Crystal record: Sc5GaN6 (P2/m)

This crystal was modelled from Sc5InN6 (P2/m; itself made from ScN by substitution) by replacing In by Ga.

How was it computed?
Structure relaxed by PBEsol in the program Quantum ESPRESSO. Also run on that structure: rVV10 (VASP). Relaxed separately: the machine-learned potential PET-MAD-S 1.6.

Computing times, on virtual CPUs of a shared server
Method | k-points | One run
PBEsol (Quantum ESPRESSO) | 5×9×4 | 3.1 min on 8 CPUs
rVV10 (VASP) | 5×9×4 | not given
TPSS (VASP) | 5×9×4 | not given
PET-MAD-S 1.6 | n/a | under 1 s on 1 CPU
One run is the wall time to compute the 12-atom cell from scratch, at fixed geometry with those k-points, plus any analysis of its bands, orbitals and charges, which differs between methods.

What does the calculation predict?
Property | PBEsol | PET-MAD-S 1.6 | rVV10
Band gap (eV) | 0.22 | n/a | 0.31
Formation energy (eV/atom) | −1.754 | −1.871 | n/a
Volume per atom (Å³) | 10.89 | 11.00 | n/a
Bulk modulus (GPa) | n/a | 204 | n/a

The PBEsol gap is so narrow that the bands may be crossed or inverted.

What is known of its stability?
At 0 K, PET-MAD-S 1.6 finds no imaginary vibration in a supercell of 48 atoms.

Where are the atoms?
The crystal is monoclinic (P2/m). Its primitive cell in extended XYZ format, in Å:
12
Lattice="5.4441 0 -0.0361 0 3.133 0 -0.051 0 7.6598" pbc="T T T"
N 3.581 0 1.206
N 2.697 1.567 3.812
N 1.812 0 6.418
N 0.867 1.567 1.279
N -0.026 0 3.83
N 4.526 1.567 6.344
Sc 0 0 0
Sc 4.503 1.567 2.505
Sc 3.604 0 5.103
Sc 1.789 0 2.521
Sc 0.89 1.567 5.118
Ga 2.722 1.567 -0.018

Sc has 6 N at 2.20 to 2.24 Å; Ga has 6 N at 2.17 to 2.26 Å.